Relaxed structures from a DFT study of β-Ga2O3 (C2/m) with Ge on 2.5% of the Ga sites (9.5×10²⁰ cm⁻³); periodic array of neutral dopants, site beside 4 O, at the undoped r2SCAN lattice

They can include metastable forms, forms that only their symmetry keeps from distorting, and reference structures, such as a clean host or a free molecule. Many lattices were held, and may come from another functional.

A doped cell (39 Ga, 1 Ge and 60 O atoms), relaxed in r2SCAN on the undoped crystal's lattice:
100
Lattice="4.7396 7.5993 5.6432 -4.7396 7.5993 -5.6432 -2.7772 0 11.2817" pbc="T T T"
Ga -4.036 7.598 -3.982
O -3.558 7.597 -2.207
Ga -3.933 6.079 -1.058
Ga -3.927 9.107 -1.048
O -2.043 12.163 -0.362
O -2.028 3.055 -0.344
O -2.029 6.079 -0.345
O -2.028 9.104 -0.344
O -4.101 7.594 0.348
Ga -2.232 4.567 1.037
Ga -2.232 7.592 1.037
Ga -2.201 10.633 1.05
O -0.292 1.528 1.376
O -0.249 4.612 1.401
O -0.249 7.547 1.401
O -0.292 10.631 1.376
O -0.299 13.679 1.375
Ga 0.732 3.026 1.671
Ge 0.711 6.079 1.676
Ga -5.427 7.599 1.665
Ga 0.732 9.133 1.671
Ga 0.704 12.16 1.661
O -2.537 3.056 2.2
O -2.546 6.079 2.204
O -2.537 9.102 2.2
O -2.578 12.158 2.198
O 1.18 3.038 3.445
O 1.172 6.079 3.384
O -4.936 7.594 3.433
O 1.18 9.121 3.445
O 1.182 12.161 3.436
Ga -2.09 3.04 3.982
Ga -2.098 6.079 3.988
Ga -2.09 9.119 3.982
Ga -2.104 12.161 3.976
O -1.098 1.514 4.263
O -1.082 4.563 4.256
O -1.082 7.596 4.256
O -1.098 10.644 4.263
O -1.102 13.679 4.261
Ga 0.809 4.533 4.625
Ga -5.31 6.079 4.594
Ga 0.809 7.626 4.625
Ga -5.308 9.106 4.59
Ga 0.813 10.651 4.596
O -3.422 3.039 5.291
O -3.423 6.079 5.295
O 2.697 7.596 5.281
O -3.422 9.12 5.291
O -3.446 12.179 5.288
O 0.648 3.026 5.997
O 0.643 6.079 5.97
O -5.482 7.599 5.989
O 0.648 9.133 5.997
O 0.639 12.165 5.991
Ga -3.595 4.559 6.689
Ga 2.537 6.079 6.688
Ga -3.595 7.6 6.689
Ga 2.539 9.125 6.693
Ga -3.596 10.64 6.686
O -1.693 1.513 7.015
O -1.682 4.559 7.022
O -1.682 7.6 7.022
O -1.693 10.645 7.015
O -1.683 13.679 7.02
Ga -0.692 3.032 7.3
Ga -0.682 6.079 7.307
Ga -0.692 9.127 7.3
Ga -0.688 12.159 7.308
O -3.965 3.038 7.844
O -3.957 6.079 7.845
O 2.161 7.601 7.841
O -3.965 9.121 7.844
O -3.969 12.162 7.844
O -0.197 3.023 9.068
O -0.23 6.079 9.097
O -0.197 9.136 9.068
O -0.196 12.164 9.076
Ga -3.482 3.037 9.615
Ga -3.479 6.079 9.614
Ga 2.635 7.597 9.619
Ga -3.482 9.122 9.615
Ga -3.477 12.158 9.616
O -2.478 1.52 9.901
O -2.481 4.557 9.922
O -2.481 7.602 9.922
O -2.478 10.639 9.901
O -2.478 13.679 9.899
Ga -0.571 4.53 10.209
Ga -0.571 7.629 10.209
Ga -0.568 10.652 10.233
O 1.293 7.58 10.932
O -0.743 3.043 11.625
O -0.743 9.116 11.625
O -0.742 12.159 11.632
O -0.792 6.079 11.702
Ga 1.165 6.079 12.341
Ga 1.144 9.118 12.329
O 0.77 7.597 13.488
Ga 1.263 7.6 15.26

A doped cell (39 Ga, 1 Ge and 60 O atoms), relaxed in r2SCAN on the undoped crystal's lattice:
100
Lattice="4.7396 7.5993 5.6432 -4.7396 7.5993 -5.6432 -2.7772 0 11.2817" pbc="T T T"
Ga -4.035 7.599 -3.981
O -3.559 7.602 -2.208
Ga -3.914 6.079 -1.054
Ga -3.922 9.121 -1.052
O -2.038 6.079 -0.351
O -2.035 12.158 -0.353
O -2.039 3.044 -0.348
O -2.039 9.115 -0.348
O -4.102 7.593 0.35
Ga -2.209 4.562 1.048
Ga -2.209 7.597 1.048
Ga -2.207 10.635 1.047
O -0.295 1.521 1.371
O -0.293 4.562 1.371
O -0.293 7.597 1.371
O -0.295 10.638 1.371
O -0.298 13.679 1.375
Ga 0.702 3.04 1.664
Ga 0.691 6.079 1.687
Ga -5.425 7.605 1.656
Ga 0.702 9.119 1.664
Ga 0.704 12.159 1.662
O -2.572 3.042 2.202
O -2.569 6.079 2.205
O -2.572 9.117 2.202
O -2.576 12.158 2.204
O 1.193 3.045 3.434
O 1.195 6.079 3.447
O -4.954 7.592 3.426
O 1.193 9.114 3.434
O 1.181 12.156 3.436
Ga -2.092 3.042 3.973
Ga -2.092 6.079 3.978
Ga -2.092 9.117 3.973
Ga -2.077 12.164 3.966
O -1.097 1.519 4.271
O -1.091 4.56 4.263
O -1.091 7.599 4.263
O -1.097 10.639 4.271
O -1.084 13.679 4.269
Ga 0.814 4.558 4.601
Ga -5.304 6.079 4.597
Ga 0.814 7.601 4.601
Ga -5.311 9.112 4.587
Ga 0.818 10.637 4.591
O -3.424 3.033 5.287
O -3.423 6.079 5.291
O 2.705 7.601 5.29
O -3.424 9.126 5.287
O -3.41 12.227 5.317
O 0.645 3.037 5.991
O 0.645 6.079 5.998
O -5.48 7.605 5.986
O 0.645 9.122 5.991
O 0.638 12.165 5.993
Ga -3.594 4.562 6.69
Ga 2.532 6.079 6.689
Ga -3.594 7.596 6.69
Ga 2.533 9.123 6.69
Ga -3.592 10.616 6.685
O -1.694 1.52 7.022
O -1.688 4.558 7.03
O -1.688 7.601 7.03
O -1.694 10.639 7.022
O -1.735 13.679 7.003
Ga -0.681 3.04 7.304
Ga -0.686 6.079 7.309
Ga -0.681 9.119 7.304
Ga -0.686 12.153 7.299
O -3.965 3.036 7.848
O -3.964 6.079 7.845
O 2.163 7.6 7.847
O -3.965 9.123 7.848
O -3.917 12.225 7.815
O -0.193 3.039 9.081
O -0.222 6.079 9.095
O -0.193 9.12 9.081
O -0.214 12.166 9.07
Ga -3.49 3.042 9.624
Ga -3.49 6.079 9.618
Ga 2.663 7.595 9.609
Ga -3.49 9.117 9.624
Ga -3.478 12.166 9.631
O -2.482 1.519 9.884
O -2.484 4.562 9.914
O -2.484 7.597 9.914
O -2.482 10.64 9.884
O -2.471 13.679 9.899
Ga -0.586 4.547 10.221
Ga -0.586 7.612 10.221
Ga -0.571 10.647 10.231
O 1.33 7.531 10.96
O -0.728 3.06 11.636
O -0.728 9.099 11.636
O -0.741 12.154 11.629
O -0.688 6.079 11.688
Ge 1.15 6.079 12.308
Ga 1.148 9.142 12.328
O 0.823 7.533 13.458
Ga 1.262 7.592 15.274
